Relaxed structures: TiNb2Ge6

In TiNb2Ge6, one Ge atom in 24 (next to 5 Ge, 2 Nb and 3 Ti) was replaced by Sn or Sb. All runs used one cell of 36 atoms, in which the atoms and the lattice relaxed.

TiNb2Ge6 (C222), relaxed in HISS:
{"group": "C222", "cell": {"a": 4.911, "b": 8.544, "c": 6.7}, "sites": [["Ge", "4g", 0, 0.341, 0], ["Ge", "8l", 0.2486, 0.4184, 0.3318], ["Nb", "4k", 0.25, 0.25, 0.6669], ["Ti", "2a", 0, 0, 0]]}

Sn substituting for Ge (next to 5 Ge, 2 Nb and 3 Ti) in TiNb2Ge6 (C222), 1 in 24, relaxed in r2SCAN:
36
Lattice="-4.9643 0 -6.799 4.9761 0 -6.8076 -4.9702 -8.6372 0.0043" pbc="T T T"
Ge -1.238 -3.632 -11.362
Ge -1.243 -0.697 -11.359
Ge -3.716 -7.929 -11.347
Ge -3.732 -5.025 -11.341
Ge -6.206 -7.929 -9.054
Ge -1.249 -7.913 -9.055
Nb -3.718 -6.472 -9.062
Ge -6.191 -5.025 -9.06
Ge -1.228 -5.024 -9.067
Ge -3.719 -3.609 -9.058
Nb -1.189 -2.179 -9.143
Ge 1.26 -0.697 -9.05
Ti -4.931 -8.61 -6.791
Ti -0.028 -8.61 -6.811
Ge -2.479 -7.251 -6.801
Ge -7.449 -7.196 -6.797
Ge -4.963 -5.706 -6.798
Ge 0.005 -5.706 -6.805
Ti -2.479 -4.386 -6.801
Ti -7.449 -4.33 -6.797
Ge -4.982 -2.953 -6.783
Ge 0.024 -2.953 -6.819
Sn -2.479 -1.407 -6.801
Ge 2.491 -1.388 -6.805
Ge -3.71 -7.913 -4.547
Nb -6.212 -6.479 -4.529
Nb -1.24 -6.472 -4.54
Ge -3.731 -5.024 -4.535
Ge -1.239 -3.609 -4.544
Nb -3.77 -2.179 -4.459
Nb 1.248 -2.164 -4.545
Ge -1.208 -0.683 -4.493
Nb -3.723 -6.479 -2.265
Nb -1.243 -2.164 -2.258
Ge 1.214 -0.683 -2.31
Ge -3.72 -3.632 -2.24

Sn substituting for Ge (next to 5 Ge, 2 Nb and 3 Ti) in TiNb2Ge6 (C222), 1 in 24, relaxed in PBEsol:
36
Lattice="-4.9249 0 -6.7766 4.9372 0 -6.7856 -4.9311 -8.5683 0.0045" pbc="T T T"
Ge -3.689 -7.864 -11.311
Ge -3.699 -4.987 -11.305
Ge -1.233 -3.6 -11.325
Ge -1.228 -0.694 -11.323
Nb -1.181 -2.16 -9.11
Ge -6.154 -7.864 -9.024
Ge -1.236 -7.848 -9.023
Nb -3.689 -6.421 -9.033
Ge -6.145 -4.987 -9.03
Ge -1.221 -4.986 -9.035
Ge -3.687 -3.577 -9.026
Ge 1.247 -0.694 -9.02
Ti -4.893 -8.543 -6.768
Ti -0.026 -8.543 -6.789
Ge -2.459 -7.184 -6.779
Ge -7.39 -7.129 -6.774
Ge -4.923 -5.671 -6.775
Ge 0.004 -5.671 -6.782
Ti -7.39 -4.295 -6.774
Ti -2.459 -4.347 -6.779
Ge -4.946 -2.922 -6.761
Ge 0.027 -2.922 -6.797
Sn -2.459 -1.401 -6.779
Ge 2.472 -1.386 -6.783
Ge -3.683 -7.848 -4.534
Nb -6.162 -6.427 -4.514
Nb -1.23 -6.421 -4.525
Ge -3.698 -4.986 -4.522
Ge -1.232 -3.577 -4.532
Nb 1.239 -2.147 -4.53
Ge -1.196 -0.68 -4.48
Nb -3.738 -2.16 -4.448
Nb -3.694 -6.427 -2.258
Nb -1.233 -2.147 -2.251
Ge 1.202 -0.68 -2.301
Ge -3.686 -3.6 -2.233

Sn substituting for Ge (next to 5 Ge, 2 Nb and 3 Ti) in TiNb2Ge6 (C222), 1 in 24, relaxed in HSE06:
36
Lattice="-4.9441 0 -6.7691 4.9562 0 -6.7779 -4.9502 -8.608 0.0044" pbc="T T T"
Ge -3.701 -7.902 -11.296
Ge -3.717 -5.008 -11.29
Ge -1.233 -3.618 -11.311
Ge -1.238 -0.695 -11.309
Nb -1.183 -2.17 -9.102
Ge -6.181 -7.902 -9.015
Ge -1.244 -7.886 -9.016
Nb -3.702 -6.449 -9.02
Ge -6.165 -5.008 -9.021
Ge -1.222 -5.006 -9.028
Ge -3.705 -3.596 -9.019
Ge 1.256 -0.695 -9.012
Ti -4.912 -8.582 -6.761
Ti -0.026 -8.582 -6.781
Ge -7.419 -7.176 -6.767
Ge -2.469 -7.231 -6.771
Ge -4.943 -5.685 -6.767
Ge 0.005 -5.685 -6.775
Ti -2.469 -4.374 -6.771
Ti -7.419 -4.315 -6.767
Ge -4.962 -2.947 -6.754
Ge 0.024 -2.947 -6.789
Sn -2.469 -1.402 -6.771
Ge 2.481 -1.38 -6.776
Ge -3.694 -7.886 -4.527
Nb -6.187 -6.456 -4.51
Nb -1.236 -6.449 -4.522
Ge -3.716 -5.006 -4.514
Ge -1.233 -3.596 -4.523
Nb 1.244 -2.155 -4.526
Ge -1.205 -0.68 -4.473
Nb -3.755 -2.17 -4.441
Nb -3.707 -6.456 -2.255
Ge 1.211 -0.68 -2.3
Ge -3.705 -3.618 -2.232
Nb -1.238 -2.155 -2.247

Sn substituting for Ge (next to 5 Ge, 2 Nb and 3 Ti) in TiNb2Ge6 (C222), 1 in 24, relaxed in HISS:
36
Lattice="-4.923 0 -6.7276 4.935 0 -6.7363 -4.929 -8.577 0.0044" pbc="T T T"
Ge -3.684 -7.877 -11.229
Ge -3.702 -4.988 -11.222
Ge -1.225 -3.609 -11.243
Ge -1.236 -0.689 -11.24
Ge -6.156 -7.877 -8.958
Ge -1.241 -7.861 -8.96
Nb -3.685 -6.425 -8.966
Ge -6.138 -4.988 -8.965
Ge -1.215 -4.985 -8.972
Ge -3.691 -3.586 -8.964
Nb -1.178 -2.163 -9.049
Ge 1.254 -0.689 -8.955
Ti -4.891 -8.551 -6.72
Ti -0.026 -8.551 -6.74
Ge -7.387 -7.155 -6.725
Ge -2.459 -7.212 -6.73
Ge -4.923 -5.658 -6.726
Ge 0.006 -5.658 -6.734
Ti -2.459 -4.361 -6.73
Ti -7.387 -4.297 -6.725
Ge -4.939 -2.942 -6.713
Ge 0.022 -2.942 -6.747
Sn -2.459 -1.394 -6.73
Ge 2.47 -1.368 -6.734
Ge -3.676 -7.861 -4.5
Nb -6.16 -6.433 -4.481
Nb -1.232 -6.425 -4.493
Ge -3.702 -4.985 -4.488
Ge -1.226 -3.586 -4.496
Nb 1.239 -2.147 -4.497
Nb -3.739 -2.163 -4.411
Ge -1.202 -0.674 -4.447
Ge 1.208 -0.674 -2.285
Nb -3.692 -6.433 -2.242
Ge -3.692 -3.609 -2.217
Nb -1.233 -2.147 -2.235

Sb substituting for Ge (next to 5 Ge, 2 Nb and 3 Ti) in TiNb2Ge6 (C222), 1 in 24, relaxed in r2SCAN:
36
Lattice="-4.972 0 -6.7965 4.9748 0 -6.7986 -4.9734 -8.6425 0.001" pbc="T T T"
Ge -3.732 -7.928 -11.331
Ge -3.738 -5.036 -11.335
Ge -1.248 -3.631 -11.342
Ge -1.248 -0.709 -11.346
Ge -6.211 -7.928 -9.059
Nb -3.726 -6.481 -9.058
Ge -6.205 -5.036 -9.056
Ge -1.235 -5.031 -9.059
Ge -3.74 -3.621 -9.06
Nb -1.211 -2.182 -9.107
Ge -1.261 -7.911 -9.037
Ge 1.252 -0.709 -9.046
Ti -4.955 -8.626 -6.793
Ti -0.016 -8.626 -6.802
Ge -7.459 -7.167 -6.796
Ge -2.485 -7.247 -6.797
Ge -4.965 -5.712 -6.795
Ge -0.006 -5.712 -6.799
Ti -2.485 -4.351 -6.797
Ti -7.459 -4.323 -6.796
Ge -5.018 -2.976 -6.784
Ge 0.047 -2.976 -6.81
Sb -2.485 -1.386 -6.797
Ge 2.488 -1.384 -6.798
Ge -3.709 -7.911 -4.558
Nb -6.216 -6.489 -4.534
Nb -1.244 -6.481 -4.536
Ge -3.735 -5.031 -4.535
Ge -1.231 -3.621 -4.534
Nb -3.759 -2.182 -4.487
Nb 1.247 -2.167 -4.541
Ge -1.197 -0.676 -4.47
Nb -3.729 -6.489 -2.262
Ge -3.723 -3.631 -2.252
Nb -1.245 -2.167 -2.256
Ge 1.198 -0.676 -2.328

Sb substituting for Ge (next to 5 Ge, 2 Nb and 3 Ti) in TiNb2Ge6 (C222), 1 in 24, relaxed in PBEsol:
36
Lattice="-4.932 0 -6.7762 4.9354 0 -6.7787 -4.9337 -8.572 0.0013" pbc="T T T"
Ge -3.703 -7.863 -11.301
Ge -3.705 -4.995 -11.303
Ge -1.241 -3.6 -11.309
Ge -1.234 -0.704 -11.314
Nb -1.202 -2.163 -9.08
Ge -6.16 -7.863 -9.029
Ge -1.249 -7.845 -9.008
Nb -3.696 -6.429 -9.033
Ge -6.158 -4.995 -9.027
Ge -1.228 -4.99 -9.029
Ge -3.706 -3.589 -9.03
Ge 1.24 -0.704 -9.018
Ti -4.916 -8.558 -6.771
Ti -0.015 -8.558 -6.783
Ge -2.465 -7.178 -6.777
Ge -7.399 -7.1 -6.776
Ge -4.924 -5.676 -6.775
Ge -0.007 -5.676 -6.779
Ti -2.465 -4.314 -6.777
Ge -4.978 -2.941 -6.763
Ge 0.048 -2.941 -6.79
Sb -2.465 -1.382 -6.777
Ge 2.469 -1.381 -6.778
Ge -3.682 -7.845 -4.546
Nb -6.166 -6.436 -4.518
Nb -1.234 -6.429 -4.521
Ge -3.702 -4.99 -4.524
Ge -1.224 -3.589 -4.524
Nb -3.728 -2.163 -4.474
Nb 1.237 -2.149 -4.527
Ge -1.185 -0.672 -4.459
Nb -3.7 -6.436 -2.257
Nb -1.235 -2.149 -2.251
Ge 1.187 -0.672 -2.318
Ge -3.689 -3.6 -2.244
Ti -2.467 -4.288 0.001

Sb substituting for Ge (next to 5 Ge, 2 Nb and 3 Ti) in TiNb2Ge6 (C222), 1 in 24, relaxed in HSE06:
36
Lattice="-4.9511 0 -6.7663 4.9531 0 -6.7678 -4.9521 -8.6126 0.0007" pbc="T T T"
Ge -3.715 -7.901 -11.281
Ge -3.723 -5.019 -11.283
Ge -1.243 -3.618 -11.289
Ge -1.244 -0.707 -11.294
Nb -1.209 -2.174 -9.063
Ge -6.187 -7.901 -9.019
Ge -1.257 -7.884 -8.996
Nb -3.711 -6.46 -9.018
Ge -6.179 -5.019 -9.016
Ge -1.23 -5.013 -9.019
Ge -3.725 -3.608 -9.02
Ge 1.247 -0.707 -9.007
Ti -4.936 -8.597 -6.762
Ti -0.014 -8.597 -6.771
Ge -2.475 -7.226 -6.767
Ge -7.427 -7.146 -6.766
Ge -4.944 -5.687 -6.765
Ge -0.007 -5.687 -6.768
Ti -2.475 -4.333 -6.767
Ge -4.995 -2.968 -6.755
Ge 0.045 -2.968 -6.779
Sb -2.475 -1.376 -6.767
Ge 2.477 -1.374 -6.767
Ge -3.693 -7.884 -4.537
Nb -6.189 -6.468 -4.514
Nb -1.239 -6.46 -4.516
Ge -3.72 -5.013 -4.514
Ge -1.225 -3.608 -4.513
Nb -3.741 -2.174 -4.471
Nb 1.241 -2.16 -4.521
Ge -1.195 -0.674 -4.45
Nb -3.714 -6.468 -2.251
Ge 1.196 -0.674 -2.318
Ge -3.707 -3.618 -2.244
Nb -1.24 -2.16 -2.246
Ti -2.476 -4.306 0

Sb substituting for Ge (next to 5 Ge, 2 Nb and 3 Ti) in TiNb2Ge6 (C222), 1 in 24, relaxed in HISS:
36
Lattice="-4.9302 0 -6.7229 4.9324 0 -6.7245 -4.9313 -8.5837 0.0008" pbc="T T T"
Ge -3.697 -7.878 -11.209
Ge -3.709 -4.999 -11.213
Ge -1.235 -3.609 -11.219
Ge -1.24 -0.701 -11.224
Ge -6.163 -7.878 -8.96
Nb -3.696 -6.438 -8.961
Ge -6.15 -4.999 -8.957
Ge -1.223 -4.993 -8.96
Ge -3.711 -3.6 -8.961
Nb -1.204 -2.167 -9.007
Ge -1.253 -7.862 -8.937
Ge 1.243 -0.701 -8.947
Ti -4.916 -8.566 -6.719
Ti -0.013 -8.566 -6.728
Ge -2.465 -7.209 -6.723
Ge -7.396 -7.129 -6.723
Ge -4.924 -5.662 -6.721
Ge -0.005 -5.662 -6.725
Ti -2.465 -4.319 -6.723
Ge -4.973 -2.964 -6.711
Ge 0.044 -2.964 -6.735
Sb -2.465 -1.366 -6.723
Ge 2.467 -1.363 -6.724
Ge -3.676 -7.862 -4.51
Nb -6.163 -6.446 -4.484
Nb -1.233 -6.438 -4.485
Ge -3.706 -4.993 -4.487
Ge -1.218 -3.6 -4.486
Nb 1.236 -2.153 -4.491
Nb -3.725 -2.167 -4.439
Ge -1.193 -0.669 -4.421
Ge 1.194 -0.669 -2.302
Nb -3.699 -6.446 -2.239
Ge -3.694 -3.609 -2.228
Nb -1.235 -2.153 -2.233
Ti -2.466 -4.292 0
